Relaxed structures: K2TaAlO6

The Al and Ta atoms of K2TaAlO6 were arranged in different patterns on the sites that they share. All patterns used one cell of 20 atoms with 4 of these sites, and the atoms and the lattice relaxed.

K2TaAlO6 (I4/mmm), relaxed in r2SCAN (our DFT code):
{"group": "I4/mmm", "cell": {"a": 5.522, "c": 7.811}, "sites": [["Al", "2a", 0, 0, 0], ["K", "4d", 0, 0.5, 0.25], ["O", "4e", 0, 0, 0.2454], ["O", "8h", 0.2453, 0.2453, 0], ["Ta", "2b", 0, 0, 0.5]]}

K2TaAlO6 (I4/mmm), relaxed in PBEsol (VASP):
{"group": "I4/mmm", "cell": {"a": 5.52, "c": 7.808}, "sites": [["Al", "2a", 0, 0, 0], ["K", "4d", 0, 0.5, 0.25], ["O", "4e", 0, 0, 0.2452], ["O", "8h", 0.2452, 0.2452, 0], ["Ta", "2b", 0, 0, 0.5]]}

K2TaAlO6 (I4/mmm), relaxed in PBEsol+SOC (our DFT code):
{"group": "I4/mmm", "cell": {"a": 5.515, "c": 7.8}, "sites": [["Al", "2a", 0, 0, 0], ["K", "4d", 0, 0.5, 0.25], ["O", "4e", 0, 0, 0.2455], ["O", "8h", 0.2454, 0.2454, 0], ["Ta", "2b", 0, 0, 0.5]]}

K2TaAlO6 (started in I4/mmm), relaxed in r2SCAN+D3(BJ)-ATM+SOC (our DFT code):
{"group": "Fm-3m", "cell": {"a": 7.792}, "sites": [["Al", "4a", 0, 0, 0], ["K", "8c", 0.25, 0.25, 0.25], ["O", "24e", 0, 0, 0.2452], ["Ta", "4b", 0, 0, 0.5]]}

K2TaAlO6 (P4/mmm), P4/mmm order with 67% unlike pairs, relaxed in r2SCAN (our DFT code):
{"group": "P4/mmm", "cell": {"a": 5.495, "c": 3.963}, "sites": [["Al", "1b", 0, 0, 0.5], ["K", "2f", 0, 0.5, 0], ["O", "1a", 0, 0, 0], ["O", "1c", 0.5, 0.5, 0], ["O", "4k", 0.2446, 0.2446, 0.5], ["Ta", "1d", 0.5, 0.5, 0.5]]}

K2TaAlO6 (P4/mmm), P4/mmm order with 67% unlike pairs, relaxed in PBEsol (VASP):
{"group": "P4/mmm", "cell": {"a": 5.494, "c": 3.961}, "sites": [["Al", "1b", 0, 0, 0.5], ["K", "2f", 0, 0.5, 0], ["O", "1a", 0, 0, 0], ["O", "1c", 0.5, 0.5, 0], ["O", "4k", 0.2445, 0.2445, 0.5], ["Ta", "1d", 0.5, 0.5, 0.5]]}

K2TaAlO6 (P4/mmm), P4/mmm order with 67% unlike pairs, relaxed in PBEsol+SOC (our DFT code):
{"group": "P4/mmm", "cell": {"a": 5.489, "c": 3.956}, "sites": [["Al", "1b", 0, 0, 0.5], ["K", "2f", 0, 0.5, 0], ["O", "1a", 0, 0, 0], ["O", "1c", 0.5, 0.5, 0], ["O", "4k", 0.2447, 0.2447, 0.5], ["Ta", "1d", 0.5, 0.5, 0.5]]}

K2TaAlO6 (P4/mmm), P4/mmm order with 67% unlike pairs, relaxed in r2SCAN+D3(BJ)-ATM+SOC (our DFT code):
{"group": "P4/mmm", "cell": {"a": 5.483, "c": 3.954}, "sites": [["Al", "1b", 0, 0, 0.5], ["K", "2f", 0, 0.5, 0], ["O", "1a", 0, 0, 0], ["O", "1c", 0.5, 0.5, 0], ["O", "4k", 0.2443, 0.2443, 0.5], ["Ta", "1d", 0.5, 0.5, 0.5]]}

K2TaAlO6 (P4/mmm), P4/mmm order with 33% unlike pairs, relaxed in r2SCAN (our DFT code):
{"group": "P4/mmm", "cell": {"a": 3.945, "c": 7.731}, "sites": [["Al", "1b", 0, 0, 0.5], ["K", "2h", 0.5, 0.5, 0.2604], ["O", "2e", 0, 0.5, 0.5], ["O", "2f", 0, 0.5, 0], ["O", "2g", 0, 0, 0.2571], ["Ta", "1a", 0, 0, 0]]}

K2TaAlO6 (P4/mmm), P4/mmm order with 33% unlike pairs, relaxed in PBEsol (VASP):
{"group": "P4/mmm", "cell": {"a": 3.944, "c": 7.731}, "sites": [["Al", "1b", 0, 0, 0.5], ["K", "2h", 0.5, 0.5, 0.2606], ["O", "2e", 0, 0.5, 0.5], ["O", "2f", 0, 0.5, 0], ["O", "2g", 0, 0, 0.257], ["Ta", "1a", 0, 0, 0]]}

K2TaAlO6 (P4/mmm), P4/mmm order with 33% unlike pairs, relaxed in PBEsol+SOC (our DFT code):
{"group": "P4/mmm", "cell": {"a": 3.939, "c": 7.725}, "sites": [["Al", "1b", 0, 0, 0.5], ["K", "2h", 0.5, 0.5, 0.2604], ["O", "2e", 0, 0.5, 0.5], ["O", "2f", 0, 0.5, 0], ["O", "2g", 0, 0, 0.2568], ["Ta", "1a", 0, 0, 0]]}

K2TaAlO6 (P4/mmm), P4/mmm order with 33% unlike pairs, relaxed in r2SCAN+D3(BJ)-ATM+SOC (our DFT code):
{"group": "P4/mmm", "cell": {"a": 3.936, "c": 7.712}, "sites": [["Al", "1a", 0, 0, 0], ["K", "2h", 0.5, 0.5, 0.24], ["O", "2e", 0, 0.5, 0.5], ["O", "2f", 0, 0.5, 0], ["O", "2g", 0, 0, 0.2425], ["Ta", "1b", 0, 0, 0.5]]}
